Relaxed structures: RhGe

Films of RhGe with (001) faces were cut to different thicknesses. Each has the bulk's composition, and bare surfaces. The in-plane lattice was held at the bulk's, and all atoms relaxed.

RhGe (Pnma), relaxed in PBE (GPAW):
{"group": "Pnma", "cell": {"a": 5.711, "b": 3.357, "c": 6.484}, "sites": [["Ge", "4c", 0.1928, 0.25, 0.5663], ["Rh", "4c", 0.0045, 0.25, 0.2033]]}

The (001) surface of RhGe (Pnma), 6.5 Å film, relaxed in PBE (GPAW):
8
Lattice="5.711 0 0 0 3.3575 0 0 0 18.6235" pbc="T T F"
Ge 1.43 2.518 6.587
Rh 2.867 0.839 7.667
Rh 5.7 0.839 7.663
Ge 4.286 2.518 8.952
Ge 1.425 0.839 9.671
Rh 0.011 2.518 10.961
Rh 2.844 2.518 10.956
Ge 4.281 0.839 12.036

The (001) surface of RhGe (Pnma), 9.7 Å film, relaxed in PBE (GPAW):
12
Lattice="5.711 0 0 0 3.3575 0 0 0 21.8653" pbc="T T F"
Ge 1.641 2.518 6.691
Rh 0.027 0.839 7.475
Rh 2.915 0.839 7.959
Ge 4.596 2.518 8.899
Ge 1.16 0.839 9.728
Rh 2.864 2.518 10.662
Rh 0.008 2.518 11.203
Ge 4.016 0.839 12.137
Ge 1.74 2.518 12.966
Rh 0.06 0.839 13.906
Rh 2.882 0.839 14.39
Ge 4.496 2.518 15.174

The (001) surface of RhGe (Pnma), 13.0 Å film, relaxed in PBE (GPAW):
16
Lattice="5.711 0 0 0 3.3575 0 0 0 25.1071" pbc="T T F"
Ge 1.622 2.518 6.709
Rh 0.006 0.839 7.466
Rh 2.901 0.839 7.967
Ge 4.594 2.518 8.918
Ge 1.128 0.839 9.741
Rh 2.833 2.518 10.64
Rh 5.7 2.518 11.22
Ge 3.968 0.839 12.118
Ge 1.743 2.518 12.989
Rh 0.011 0.839 13.887
Rh 2.878 0.839 14.467
Ge 4.583 2.518 15.366
Ge 1.117 0.839 16.189
Rh 2.81 2.518 17.14
Rh 5.705 2.518 17.641
Ge 4.089 0.839 18.398
